Relaxed structures: LaAlO3

One point defect at a time was put into LaAlO3: Al vacancy; O interstitial. The perfect cell has 40 atoms. Its lattice was held, and the atoms relaxed.

A neutral Al vacancy in LaAlO3 (I4/mcm), 40-atom cell, spin-polarized, relaxed in r2SCAN (VASP):
{"group": "I4/m", "cell": {"a": 7.564, "c": 15.205}, "sites": [["Al", "2b", 0, 0, 0.5], ["Al", "4c", 0, 0.5, 0], ["Al", "4d", 0, 0.5, 0.25], ["Al", "4e", 0, 0, 0.2578], ["La", "16i", 0.2396, 0.7602, 0.1219], ["O", "4e", 0, 0, 0.1359], ["O", "4e", 0, 0, 0.3779], ["O", "8g", 0, 0.5, 0.126], ["O", "8h", 0.0295, 0.2497, 0.5], ["O", "8h", 0.03, 0.262, 0], ["O", "16i", 0.0293, 0.7489, 0.2528]]}

A neutral O interstitial in LaAlO3 (I4/mcm), 40-atom cell, relaxed in r2SCAN (VASP):
{"group": "C2", "cell": {"a": 16.983, "b": 7.564, "c": 7.564, "beta": 116.45}, "sites": [["Al", "4c", 0.1244, 0.3757, 0.6236], ["Al", "4c", 0.1258, 0.3753, 0.1273], ["Al", "4c", 0.1266, 0.8744, 0.6221], ["Al", "4c", 0.1376, 0.8733, 0.1342], ["La", "4c", 0, 0.6204, 0.7457], ["La", "4c", 0.0011, 0.136, 0.2597], ["La", "4c", 0.2491, 0.121, 0.9963], ["La", "4c", 0.2496, 0.1254, 0.4976], ["O", "2a", 0, 0.3586, 0], ["O", "2b", 0, 0.3885, 0.5], ["O", "2b", 0, 0.859, 0.5], ["O", "4c", 0.0259, 0.8838, 0.9468], ["O", "4c", 0.1158, 0.125, 0.6299], ["O", "4c", 0.1194, 0.6248, 0.1369], ["O", "4c", 0.1214, 0.3584, 0.3721], ["O", "4c", 0.1252, 0.3909, 0.8751], ["O", "4c", 0.1257, 0.8927, 0.3701], ["O", "4c", 0.1311, 0.6242, 0.6115], ["O", "4c", 0.1377, 0.1258, 0.1219], ["O", "4c", 0.141, 0.8561, 0.8819], ["O", "4c", 0.245, 0.3576, 0.7399], ["O", "4c", 0.2491, 0.3938, 0.2628]]}

A neutral O interstitial in LaAlO3 (I4/mcm), 40-atom cell, relaxed in PBE (Quantum ESPRESSO):
{"group": "C2", "cell": {"a": 17.159, "b": 7.631, "c": 7.631, "beta": 116.41}, "sites": [["Al", "4c", 0.1245, 0.3761, 0.6237], ["Al", "4c", 0.1259, 0.3754, 0.1276], ["Al", "4c", 0.1267, 0.874, 0.6221], ["Al", "4c", 0.1378, 0.8727, 0.1348], ["La", "4c", 0.0003, 0.6217, 0.7464], ["La", "4c", 0.0017, 0.1373, 0.261], ["La", "4c", 0.249, 0.1192, 0.9946], ["La", "4c", 0.2492, 0.1258, 0.4966], ["O", "2a", 0, 0.3515, 0], ["O", "2b", 0, 0.3939, 0.5], ["O", "2b", 0, 0.8522, 0.5], ["O", "4c", 0.0261, 0.8873, 0.9468], ["O", "4c", 0.1127, 0.1248, 0.6319], ["O", "4c", 0.1161, 0.6247, 0.1393], ["O", "4c", 0.1215, 0.3527, 0.3723], ["O", "4c", 0.1251, 0.3965, 0.8751], ["O", "4c", 0.1257, 0.8989, 0.3702], ["O", "4c", 0.1339, 0.624, 0.6084], ["O", "4c", 0.1413, 0.8498, 0.882], ["O", "4c", 0.1416, 0.126, 0.1211], ["O", "4c", 0.245, 0.3504, 0.7398], ["O", "4c", 0.2492, 0.4013, 0.2633]]}
